Cu4CdSn (C2/m)

Cu4CdSn was modelled from Cu4ZnGa (C2/m) by replacing Ga by Ge, then replacing Ge by Sn, then replacing Zn by Cd.

We optimised the atoms and lattice with plane-wave r2SCAN in VASP, keeping the symmetry. For comparison we relaxed it with the machine-learned potential PET-MAD-S 1.6.

Computing times, on virtual CPUs of a shared Intel Xeon server
Method | k-points | One run
r2SCAN (VASP) | 11×11×11 | not given
r2SCAN (GPAW) | 11×11×11 | 15 min on 8 CPUs
PET-MAD-S 1.6 | n/a | under 1 s on 1 CPU
One run is the wall time to compute the 6-atom cell from scratch, at fixed geometry with those k-points, plus any analysis of its bands, orbitals and charges, which differs between methods.

A machine-learned potential finds that this structure, once disturbed, distorts and gains at least 18 meV per atom. The density of states is a broadened average over interpolated bands, and can be 20% or more from the value at the Fermi level itself.

data_Cu4CdSn
_symmetry_space_group_name_H-M 'C2/m'
_symmetry_Int_Tables_number 12
_cell_length_a 9.287
_cell_length_b 3.208
_cell_length_c 6.321
_cell_angle_alpha 90
_cell_angle_beta 109.8
_cell_angle_gamma 90
loop_
_atom_site_label
_atom_site_fract_x
_atom_site_fract_y
_atom_site_fract_z
Cu1 0.3181 0 0.1535
Cu2 0.3145 0 0.6634
Cd1 0 0 0
Sn1 0 0 0.5

Property | r2SCAN | PET-MAD-S 1.6
Formation energy (eV/atom) | 0.089 | 0.077
Volume per atom (Å³) | 14.76 | 14.71
Bulk modulus (GPa) | n/a | 106
Density of states at E_F (states/eV per atom) | 0.25 | n/a

It has no band gap in r2SCAN.

At 0 K, PET-MAD-S 1.6 finds it unstable, with imaginary vibration in a supercell of 24 atoms (down to 47i cm⁻¹). In r2SCAN it is unstable against its elements.